Relaxed structures: AuBiO2

Films of AuBiO2 were cut with (001), (010) or (110) faces. Each has the bulk's composition, and bare surfaces. Indices refer to the conventional cell of the ordered crystal (P21/m). The in-plane lattice was held at the bulk's, and all atoms relaxed.

AuBiO2 (P21/m), relaxed in r2SCAN:
{"group": "P2_1/m", "cell": {"a": 6.435, "b": 3.613, "c": 6.713, "beta": 116.13}, "sites": [["Au", "2e", 0.4706, 0.75, 0.8114], ["Bi", "2e", 0.0695, 0.75, 0.2658], ["O", "2e", 0.1215, 0.75, 0.6924], ["O", "2e", 0.1828, 0.25, 0.083]]}

AuBiO2 (P21/m), relaxed in HSE06:
{"group": "P2_1/m", "cell": {"a": 6.465, "b": 3.61, "c": 6.796, "beta": 115.84}, "sites": [["Au", "2e", 0.4737, 0.75, 0.8095], ["Bi", "2e", 0.0559, 0.75, 0.2572], ["O", "2e", 0.1288, 0.75, 0.6982], ["O", "2e", 0.1821, 0.25, 0.0845]]}

The (001) surface of AuBiO2 (P21/m), 11.8 Å film, relaxed in r2SCAN:
16
Lattice="6.4343 0 0 0 3.6121 0 0 0 22.5773" pbc="T T F"
O 5.215 2.709 6.467
Bi 3.91 0.903 6.721
Au 0.682 2.709 7.126
O 2.608 2.709 7.765
O 4.429 0.903 8.789
Au 6.358 0.903 9.41
Bi 3.154 2.709 9.889
O 1.815 0.903 10.134
O 2.18 2.709 12.443
Bi 0.842 0.903 12.688
Au 4.072 2.709 13.167
O 6.001 2.709 13.789
O 1.388 0.903 14.813
Au 3.314 0.903 15.451
Bi 0.086 2.709 15.856
O 5.215 0.903 16.11

The (001) surface of AuBiO2 (P21/m), 11.8 Å film, relaxed in PBEsol:
16
Lattice="6.3995 0 0 0 3.6257 0 0 0 22.5773" pbc="T T F"
O 5.2 2.719 6.534
Bi 3.888 0.906 6.795
Au 0.683 2.719 7.207
O 2.604 2.719 7.813
O 4.419 0.906 8.872
Au 6.349 0.906 9.445
Bi 3.171 2.719 9.965
O 1.823 0.906 10.183
O 2.151 2.719 12.394
Bi 0.803 0.906 12.612
Au 4.025 2.719 13.133
O 5.954 2.719 13.705
O 1.37 0.906 14.765
Au 3.291 0.906 15.37
Bi 0.087 2.719 15.783
O 5.174 0.906 16.043

The (001) surface of AuBiO2 (P21/m), 11.8 Å film, relaxed in r2SCAN+D3(BJ):
16
Lattice="6.4059 0 0 0 3.5921 0 0 0 22.5773" pbc="T T F"
O 5.183 2.694 6.479
Bi 3.871 0.898 6.739
Au 0.672 2.694 7.152
O 2.593 2.694 7.798
O 4.412 0.898 8.802
Au 6.336 0.898 9.428
Bi 3.162 2.694 9.92
O 1.817 0.898 10.156
O 2.161 2.694 12.421
Bi 0.816 0.898 12.657
Au 4.048 2.694 13.15
O 5.972 2.694 13.776
O 1.385 0.898 14.78
Au 3.306 0.898 15.425
Bi 0.107 2.694 15.839
O 5.2 0.898 16.098

The (001) surface of AuBiO2 (P21/m), 11.8 Å film, relaxed in HSE06:
16
Lattice="6.4646 0 0 0 3.6103 0 0 0 22.5773" pbc="T T F"
O 5.249 2.708 6.433
Bi 3.967 0.903 6.696
Au 0.695 2.708 7.055
O 2.613 2.708 7.705
O 4.431 0.903 8.759
Au 6.351 0.903 9.396
Bi 3.097 2.708 9.809
O 1.784 0.903 10.08
O 2.231 2.708 12.497
Bi 0.917 0.903 12.768
Au 4.128 2.708 13.182
O 6.048 2.708 13.819
O 1.402 0.903 14.872
Au 3.32 0.903 15.522
Bi 0.047 2.708 15.881
O 5.231 0.903 16.144

The (010) surface of AuBiO2 (P21/m), 10.9 Å film, relaxed in r2SCAN:
24
Lattice="6.7173 0.0436 0 -2.869 5.7593 0 0 0 22.0642" pbc="T T F"
O 3.704 4.568 6.538
Bi 1.482 0.145 6.645
O 3.92 0.589 6.711
Au 3.843 2.578 6.68
O 0.065 0.957 8.101
Bi 2.162 5.251 8.119
Au -0.307 2.934 8.214
O -0.625 4.918 8.369
O 4.312 0.686 10.061
Au 4.098 2.704 10.146
O 3.811 4.708 10.225
Bi 1.568 0.372 10.259
O 0.037 1.095 11.839
Bi 2.281 5.431 11.805
Au -0.25 3.099 11.918
O -0.464 5.117 12.003
O 4.473 0.885 13.695
Bi 1.686 0.552 13.945
Au 4.155 2.869 13.851
O 3.784 4.845 13.963
Au 0.005 3.225 15.384
O -0.071 5.214 15.354
Bi 2.367 5.658 15.419
O 0.144 1.235 15.526

The (010) surface of AuBiO2 (P21/m), 10.9 Å film, relaxed in PBEsol:
24
Lattice="6.5949 -0.0001 0 -2.854 5.7279 0 0 0 22.0642" pbc="T T F"
O 3.648 4.527 6.544
Bi 1.524 0.224 6.636
O 3.89 0.573 6.678
Au 3.798 2.554 6.703
Bi 2.114 5.171 8.147
O 0.12 1.004 8.152
Au -0.288 2.958 8.244
O -0.59 4.934 8.378
O 4.218 0.653 10.064
Au 4.017 2.66 10.125
Bi 1.567 0.414 10.238
O 3.692 4.644 10.175
Bi 2.173 5.314 11.827
O 0.049 1.084 11.889
Au -0.276 3.067 11.939
O -0.477 5.074 12
O 4.331 0.794 13.687
Au 4.029 2.77 13.82
Bi 1.627 0.557 13.917
O 3.621 4.724 13.912
Au -0.057 3.174 15.361
O -0.149 5.155 15.387
Bi 2.217 5.504 15.429
O 0.092 1.201 15.52

The (010) surface of AuBiO2 (P21/m), 10.9 Å film, relaxed in r2SCAN+D3(BJ):
24
Lattice="6.6568 0.0248 0 -2.8591 5.7324 0 0 0 22.0642" pbc="T T F"
Bi 1.485 0.133 6.649
O 3.667 4.495 6.562
O 3.906 0.52 6.703
Au 3.815 2.508 6.699
O 0.073 0.935 8.119
Bi 2.133 5.164 8.147
Au -0.302 2.906 8.239
O -0.625 4.888 8.387
O 4.266 0.65 10.062
Bi 1.563 0.391 10.249
Au 4.052 2.666 10.151
O 3.765 4.665 10.226
O 0.033 1.092 11.839
Bi 2.235 5.366 11.815
Au -0.255 3.091 11.914
O -0.468 5.107 12.002
O 4.422 0.869 13.677
Au 4.1 2.851 13.825
Bi 1.664 0.593 13.917
O 3.725 4.822 13.945
Au -0.017 3.249 15.365
O -0.109 5.237 15.361
Bi 2.313 5.625 15.415
O 0.131 1.263 15.502

The (010) surface of AuBiO2 (P21/m), 10.9 Å film, relaxed in HSE06:
24
Lattice="6.7936 0.0739 0 -2.8759 5.7897 0 0 0 22.0642" pbc="T T F"
O 3.707 4.651 6.497
Bi 1.444 0.1 6.639
Au 3.841 2.66 6.619
O 3.917 0.678 6.711
O 0.037 0.968 8.037
Bi 2.189 5.396 8.061
Au -0.309 2.946 8.157
O -0.649 4.917 8.331
O 4.371 0.75 10.067
Au 4.129 2.756 10.161
Bi 1.564 0.304 10.286
O 3.862 4.758 10.256
O 0.055 1.106 11.808
Bi 2.354 5.56 11.778
Au -0.212 3.108 11.903
O -0.453 5.113 11.997
O 4.567 0.947 13.733
Au 4.227 2.918 13.907
Bi 1.729 0.468 14.004
O 3.881 4.896 14.027
Au 0.077 3.204 15.445
O 0.001 5.186 15.353
Bi 2.474 5.764 15.425
O 0.211 1.213 15.567

The (110) surface of AuBiO2 (P21/m), 9.2 Å film, relaxed in r2SCAN:
24
Lattice="6.7173 0.0369 0 -2.869 6.7982 0 0 0 21.7953" pbc="T T F"
O 3.186 4.223 6.295
Bi -1.753 5.171 6.771
O -0.503 3.47 6.892
Au 5.34 1.869 7.65
O 0.664 5.681 7.803
Bi 1.948 4.019 7.969
O 3.885 5.17 8.706
Au 3.547 0.493 8.898
Au 6.61 0.06 9.848
O 3.458 2.264 9.858
Bi -1.273 3.345 10.18
O 1.201 4.181 10.757
O -0.265 1.654 11.038
Bi 2.209 2.491 11.615
O 4.195 3.609 11.937
Au 1.043 5.813 11.948
Au 4.106 5.38 12.897
O 3.768 0.702 13.09
Bi 5.705 1.854 13.826
O 0.272 0.155 13.992
Au 2.313 4.004 14.146
O 1.439 2.366 14.903
Bi 2.688 0.665 15.024
O 4.467 1.65 15.5

The (110) surface of AuBiO2 (P21/m), 9.2 Å film, relaxed in PBEsol:
24
Lattice="6.5949 -0.0001 0 -2.854 6.779 0 0 0 21.7953" pbc="T T F"
O 3.083 4.024 6.363
Bi -1.706 5.031 6.791
O -0.425 3.31 6.903
Au 5.395 1.685 7.81
Bi 1.823 3.872 8.025
O 0.465 5.553 7.958
O 3.807 5.088 8.727
Au 3.384 0.45 8.953
Au 6.536 0.01 9.805
O 3.307 2.265 9.815
Bi -1.226 3.401 10.169
O 1.053 4.154 10.83
O -0.166 1.647 10.965
Bi 2.113 2.4 11.627
O 4.175 3.536 11.98
Au 0.946 5.79 11.99
Au 4.098 5.351 12.842
O 3.675 0.713 13.068
O 0.422 0.248 13.838
Bi 5.659 1.929 13.77
Au 2.087 4.116 13.985
O 1.312 2.491 14.892
Bi 2.593 0.77 15.005
O 4.399 1.777 15.432

The (110) surface of AuBiO2 (P21/m), 9.2 Å film, relaxed in r2SCAN+D3(BJ):
24
Lattice="6.6568 0.021 0 -2.8591 6.7648 0 0 0 21.7953" pbc="T T F"
O 3.084 4.132 6.316
Bi -1.766 5.077 6.775
O -0.53 3.358 6.883
Au 5.266 1.747 7.686
O 0.535 5.554 7.904
Bi 1.869 3.906 7.992
O 3.818 5.078 8.709
Au 3.437 0.431 8.96
Au 3.709 6.777 9.831
O 3.381 2.23 9.87
Bi -1.249 3.339 10.158
O 1.122 4.158 10.801
O -0.208 1.641 10.994
Bi 2.163 2.46 11.637
O 4.19 3.591 11.926
Au 1.003 5.808 11.964
Au 4.134 5.39 12.835
O 3.753 0.742 13.086
Bi 5.702 1.914 13.803
O 0.379 0.245 13.891
Au 2.304 4.073 14.109
O 1.444 2.442 14.913
Bi 2.68 0.722 15.02
O 4.486 1.689 15.479
